Relaxed structures: Sc3Zr

Films of Sc3Zr with (110) faces were cut to different thicknesses. Each has the bulk's composition, and bare surfaces. Indices refer to the conventional cell of the ordered crystal (P4/mmm). On the cubic axes of the simpler crystal in which Sc and Zr aren't told apart, (110) is of the type {100}. The in-plane lattice was held at the bulk's, and all atoms relaxed.

Sc3Zr (P4/mmm), relaxed in PBEsol:
{"group": "P4/mmm", "cell": {"a": 3.185, "c": 9.105}, "sites": [["Sc", "1a", 0, 0, 0], ["Sc", "2h", 0.5, 0.5, 0.2592], ["Zr", "1b", 0, 0, 0.5]]}

The (110) surface of Sc3Zr (P4/mmm), 4.5 Å film, relaxed in r2SCAN:
8
Lattice="9.2724 0 0 0 4.5879 0 0 0 15.2522" pbc="T T F"
Sc 2.423 0 6.563
Sc 6.849 0 6.563
Sc 0 2.294 6.649
Zr 4.636 2.294 6.679
Sc 0 0 8.603
Zr 4.636 0 8.573
Sc 2.423 2.294 8.689
Sc 6.849 2.294 8.689

The (110) surface of Sc3Zr (P4/mmm), 4.5 Å film, relaxed in PBEsol:
8
Lattice="9.1055 0 0 0 4.5041 0 0 0 15.2522" pbc="T T F"
Sc 2.38 0 6.571
Sc 6.726 0 6.571
Sc 0 2.252 6.642
Zr 4.553 2.252 6.679
Sc 0 0 8.61
Zr 4.553 0 8.573
Sc 2.38 2.252 8.681
Sc 6.726 2.252 8.681

The (110) surface of Sc3Zr (P4/mmm), 6.8 Å film, relaxed in r2SCAN:
12
Lattice="9.2724 0 0 0 4.5879 0 0 0 17.5043" pbc="T T F"
Sc 2.45 0 6.502
Sc 6.823 0 6.502
Sc 0 2.294 6.63
Zr 4.636 2.294 6.809
Sc 0 0 8.752
Zr 4.636 0 8.752
Sc 2.355 2.294 8.752
Sc 6.918 2.294 8.752
Zr 4.636 2.294 10.696
Sc 0 2.294 10.874
Sc 2.45 0 11.003
Sc 6.823 0 11.003

The (110) surface of Sc3Zr (P4/mmm), 6.8 Å film, relaxed in PBEsol:
12
Lattice="9.1055 0 0 0 4.5041 0 0 0 17.5043" pbc="T T F"
Sc 2.395 0 6.545
Sc 6.71 0 6.545
Sc 0 2.252 6.597
Zr 4.553 2.252 6.838
Sc 0 0 8.752
Zr 4.553 0 8.752
Sc 2.277 2.252 8.752
Sc 6.828 2.252 8.752
Zr 4.553 2.252 10.666
Sc 0 2.252 10.907
Sc 2.395 0 10.959
Sc 6.71 0 10.959

The (110) surface of Sc3Zr (P4/mmm), 9.0 Å film, relaxed in r2SCAN:
16
Lattice="9.2724 0 0 0 4.5879 0 0 0 19.7565" pbc="T T F"
Sc 2.44 0 6.533
Sc 6.832 0 6.533
Sc 0 2.294 6.513
Zr 4.636 2.294 6.719
Sc 0 0 8.639
Zr 4.636 0 8.711
Sc 2.359 2.294 8.667
Sc 6.913 2.294 8.667
Zr 4.636 2.294 11.045
Sc 2.359 0 11.089
Sc 6.913 0 11.089
Sc 0 2.294 11.118
Zr 4.636 0 13.037
Sc 0 0 13.244
Sc 2.44 2.294 13.223
Sc 6.832 2.294 13.223

The (110) surface of Sc3Zr (P4/mmm), 9.0 Å film, relaxed in PBEsol:
16
Lattice="9.1055 0 0 0 4.5041 0 0 0 19.7565" pbc="T T F"
Sc 0 2.252 6.536
Sc 2.409 0 6.571
Sc 6.697 0 6.571
Zr 4.553 2.252 6.799
Sc 0 0 8.65
Sc 2.291 2.252 8.686
Sc 6.815 2.252 8.686
Zr 4.553 0 8.762
Zr 4.553 2.252 10.994
Sc 2.291 0 11.07
Sc 6.815 0 11.07
Sc 0 2.252 11.106
Zr 4.553 0 12.957
Sc 0 0 13.22
Sc 2.409 2.252 13.185
Sc 6.697 2.252 13.185

The (110) surface of Sc3Zr (P4/mmm), 11.3 Å film, relaxed in r2SCAN:
20
Lattice="9.2724 0 0 0 4.5879 0 0 0 22.0086" pbc="T T F"
Sc 2.447 0 6.509
Sc 6.826 0 6.509
Sc 0 2.294 6.524
Zr 4.636 2.294 6.73
Sc 0 0 8.618
Zr 4.636 0 8.714
Sc 2.379 2.294 8.694
Sc 6.894 2.294 8.694
Sc 2.377 0 11.004
Sc 6.895 0 11.004
Sc 0 2.294 11.004
Zr 4.636 2.294 11.004
Zr 4.636 0 13.294
Sc 2.379 2.294 13.315
Sc 6.894 2.294 13.315
Sc 0 0 13.39
Zr 4.636 2.294 15.278
Sc 2.447 0 15.499
Sc 6.826 0 15.499
Sc 0 2.294 15.485

The (110) surface of Sc3Zr (P4/mmm), 11.3 Å film, relaxed in PBEsol:
20
Lattice="9.1055 0 0 0 4.5041 0 0 0 22.0086" pbc="T T F"
Sc 2.406 0 6.571
Sc 6.7 0 6.571
Sc 0 2.252 6.561
Zr 4.553 2.252 6.806
Sc 0 0 8.656
Sc 2.315 2.252 8.728
Sc 6.791 2.252 8.728
Zr 4.553 0 8.772
Sc 2.327 0 11.004
Sc 6.779 0 11.004
Sc 0 2.252 11.004
Zr 4.553 2.252 11.004
Zr 4.553 0 13.237
Sc 2.315 2.252 13.28
Sc 6.791 2.252 13.28
Sc 0 0 13.352
Zr 4.553 2.252 15.202
Sc 2.406 0 15.438
Sc 6.7 0 15.438
Sc 0 2.252 15.448
